Relaxed structures: InP

Biaxial strain was applied to InP in the (001) plane. Positive strain is tensile. The atoms and the rest of the lattice relaxed, so that the only stress is the imposed one.

InP (Fm-3m), relaxed in LDA (ABINIT):
{"group": "Fm-3m", "cell": {"a": 5.414}, "sites": [["In", "4a", 0, 0, 0], ["P", "4b", 0, 0, 0.5]]}

InP (Fm-3m), relaxed in r2SCAN-L (VASP):
{"group": "Fm-3m", "cell": {"a": 5.507}, "sites": [["In", "4a", 0, 0, 0], ["P", "4b", 0, 0, 0.5]]}

InP (Fm-3m), relaxed in AM05 (SIESTA):
{"group": "Fm-3m", "cell": {"a": 5.494}, "sites": [["In", "4a", 0, 0, 0], ["P", "4b", 0, 0, 0.5]]}

InP (Fm-3m), -0.5% biaxial strain in the (001) plane, relaxed in r2SCAN (VASP):
{"group": "I4/mmm", "cell": {"a": 3.867, "c": 5.513}, "sites": [["In", "2a", 0, 0, 0], ["P", "2b", 0, 0, 0.5]]}

InP (Fm-3m), -0.5% biaxial strain in the (001) plane, relaxed in PBEsol (Quantum ESPRESSO):
{"group": "I4/mmm", "cell": {"a": 3.837, "c": 5.472}, "sites": [["In", "2a", 0, 0, 0], ["P", "2b", 0, 0, 0.5]]}

InP (Fm-3m), -0.5% biaxial strain in the (001) plane, relaxed in r2SCAN-L (VASP):
{"group": "I4/mmm", "cell": {"a": 3.875, "c": 5.523}, "sites": [["In", "2a", 0, 0, 0], ["P", "2b", 0, 0, 0.5]]}

InP (Fm-3m), -0.5% biaxial strain in the (001) plane, relaxed in HSE06 (VASP):
{"group": "I4/mmm", "cell": {"a": 3.854, "c": 5.506}, "sites": [["In", "2a", 0, 0, 0], ["P", "2b", 0, 0, 0.5]]}

InP (Fm-3m), -0.5% biaxial strain in the (001) plane, relaxed in AM05 (SIESTA):
{"group": "I4/mmm", "cell": {"a": 3.865, "c": 5.509}, "sites": [["In", "2a", 0, 0, 0], ["P", "2b", 0, 0, 0.5]]}

InP (Fm-3m), -1% biaxial strain in the (001) plane, relaxed in r2SCAN (VASP):
{"group": "I4/mmm", "cell": {"a": 3.848, "c": 5.529}, "sites": [["In", "2a", 0, 0, 0], ["P", "2b", 0, 0, 0.5]]}

InP (Fm-3m), -1% biaxial strain in the (001) plane, relaxed in PBEsol (Quantum ESPRESSO):
{"group": "I4/mmm", "cell": {"a": 3.818, "c": 5.488}, "sites": [["In", "2a", 0, 0, 0], ["P", "2b", 0, 0, 0.5]]}

InP (Fm-3m), -1% biaxial strain in the (001) plane, relaxed in r2SCAN-L (VASP):
{"group": "I4/mmm", "cell": {"a": 3.855, "c": 5.538}, "sites": [["In", "2a", 0, 0, 0], ["P", "2b", 0, 0, 0.5]]}

InP (Fm-3m), -1% biaxial strain in the (001) plane, relaxed in HSE06 (VASP):
{"group": "I4/mmm", "cell": {"a": 3.834, "c": 5.524}, "sites": [["In", "2a", 0, 0, 0], ["P", "2b", 0, 0, 0.5]]}

InP (Fm-3m), -1% biaxial strain in the (001) plane, relaxed in AM05 (SIESTA):
{"group": "I4/mmm", "cell": {"a": 3.846, "c": 5.525}, "sites": [["In", "2a", 0, 0, 0], ["P", "2b", 0, 0, 0.5]]}

InP (Fm-3m), -1.5% biaxial strain in the (001) plane, relaxed in r2SCAN (VASP):
{"group": "I4/mmm", "cell": {"a": 3.828, "c": 5.544}, "sites": [["In", "2a", 0, 0, 0], ["P", "2b", 0, 0, 0.5]]}

InP (Fm-3m), -1.5% biaxial strain in the (001) plane, relaxed in PBEsol (Quantum ESPRESSO):
{"group": "I4/mmm", "cell": {"a": 3.799, "c": 5.503}, "sites": [["In", "2a", 0, 0, 0], ["P", "2b", 0, 0, 0.5]]}

InP (Fm-3m), -1.5% biaxial strain in the (001) plane, relaxed in LDA (ABINIT):
{"group": "I4/mmm", "cell": {"a": 3.771, "c": 5.463}, "sites": [["In", "2a", 0, 0, 0], ["P", "2b", 0, 0, 0.5]]}

InP (Fm-3m), -1.5% biaxial strain in the (001) plane, relaxed in r2SCAN-L (VASP):
{"group": "I4/mmm", "cell": {"a": 3.836, "c": 5.553}, "sites": [["In", "2a", 0, 0, 0], ["P", "2b", 0, 0, 0.5]]}

InP (Fm-3m), -1.5% biaxial strain in the (001) plane, relaxed in HSE06 (VASP):
{"group": "I4/mmm", "cell": {"a": 3.815, "c": 5.543}, "sites": [["In", "2a", 0, 0, 0], ["P", "2b", 0, 0, 0.5]]}

InP (Fm-3m), -1.5% biaxial strain in the (001) plane, relaxed in AM05 (SIESTA):
{"group": "I4/mmm", "cell": {"a": 3.826, "c": 5.541}, "sites": [["In", "2a", 0, 0, 0], ["P", "2b", 0, 0, 0.5]]}

InP (Fm-3m), -1.5% biaxial strain in the (001) plane, other dimensions held, relaxed in r2SCAN (VASP):
{"group": "I4/mmm", "cell": {"a": 3.828, "c": 5.496}, "sites": [["In", "2a", 0, 0, 0], ["P", "2b", 0, 0, 0.5]]}

InP (Fm-3m), -1.5% biaxial strain in the (001) plane, other dimensions held, relaxed in PBEsol (Quantum ESPRESSO):
{"group": "I4/mmm", "cell": {"a": 3.799, "c": 5.454}, "sites": [["In", "2a", 0, 0, 0], ["P", "2b", 0, 0, 0.5]]}

InP (Fm-3m), -1.5% biaxial strain in the (001) plane, other dimensions held, relaxed in r2SCAN-L (VASP):
{"group": "I4/mmm", "cell": {"a": 3.836, "c": 5.507}, "sites": [["In", "2a", 0, 0, 0], ["P", "2b", 0, 0, 0.5]]}

InP (Fm-3m), -1.5% biaxial strain in the (001) plane, other dimensions held, relaxed in HSE06 (VASP):
{"group": "I4/mmm", "cell": {"a": 3.815, "c": 5.477}, "sites": [["In", "2a", 0, 0, 0], ["P", "2b", 0, 0, 0.5]]}

InP (Fm-3m), -1.5% biaxial strain in the (001) plane, other dimensions held, relaxed in AM05 (SIESTA):
{"group": "I4/mmm", "cell": {"a": 3.826, "c": 5.494}, "sites": [["In", "2a", 0, 0, 0], ["P", "2b", 0, 0, 0.5]]}
